Relaxed structures: SiC

Films of SiC with (110) faces were cut to different thicknesses. Hydrogen caps every broken bond. The in-plane lattice was held at the bulk's, and all atoms relaxed.

The (110) surface of SiC (F-43m), 4.7 Å film, hydrogen-capped, relaxed in PBE (VASP):
10
Lattice="4.3794 0 0 0 3.0967 0 0 0 18.5031" pbc="T T F"
H 4.104 0 6.474
H 1.587 1.548 6.823
Si 3.264 0 7.72
C 2.207 1.548 7.737
C 4.373 0 9.252
Si 1.078 1.548 9.252
Si 3.264 0 10.783
C 2.207 1.548 10.766
H 1.587 1.548 11.68
H 4.104 0 12.029

The (110) surface of SiC (F-43m), 7.8 Å film, hydrogen-capped, relaxed in PBE (VASP):
14
Lattice="4.3794 0 0 0 3.0967 0 0 0 21.6056" pbc="T T F"
H 4.104 0 6.473
H 1.587 1.548 6.83
Si 3.268 0 7.722
C 2.211 1.548 7.741
C 4.376 0 9.253
Si 1.086 1.548 9.257
Si 3.277 0 10.803
C 2.183 1.548 10.803
Si 1.086 1.548 12.348
C 4.376 0 12.352
Si 3.268 0 13.883
C 2.211 1.548 13.865
H 1.587 1.548 14.776
H 4.104 0 15.133

The (110) surface of SiC (F-43m), 10.9 Å film, hydrogen-capped, relaxed in PBE (VASP):
18
Lattice="4.3794 0 0 0 3.0967 0 0 0 24.7082" pbc="T T F"
H 4.104 0 6.475
H 1.587 1.548 6.833
Si 3.269 0 7.725
C 2.212 1.548 7.744
C 4.377 0 9.255
Si 1.087 1.548 9.261
Si 3.28 0 10.806
C 2.185 1.548 10.806
C 4.376 0 12.354
Si 1.092 1.548 12.354
Si 3.28 0 13.903
C 2.185 1.548 13.902
Si 1.087 1.548 15.448
C 4.377 0 15.453
Si 3.269 0 16.984
C 2.212 1.548 16.964
H 1.587 1.548 17.875
H 4.104 0 18.233

The (110) surface of SiC (F-43m), 14.0 Å film, hydrogen-capped, relaxed in PBE (VASP):
22
Lattice="4.3794 0 0 0 3.0967 0 0 0 27.8107" pbc="T T F"
H 4.104 0 6.478
H 1.588 1.548 6.837
Si 3.27 0 7.728
C 2.213 1.548 7.747
C 4.378 0 9.258
Si 1.088 1.548 9.264
Si 3.28 0 10.808
C 2.186 1.548 10.809
C 4.377 0 12.356
Si 1.092 1.548 12.357
Si 3.282 0 13.905
C 2.187 1.548 13.905
C 4.377 0 15.454
Si 1.092 1.548 15.453
Si 3.28 0 17.002
C 2.186 1.548 17.001
Si 1.088 1.548 18.547
C 4.378 0 18.552
Si 3.27 0 20.083
C 2.213 1.548 20.064
H 1.588 1.548 20.974
H 4.104 0 21.333
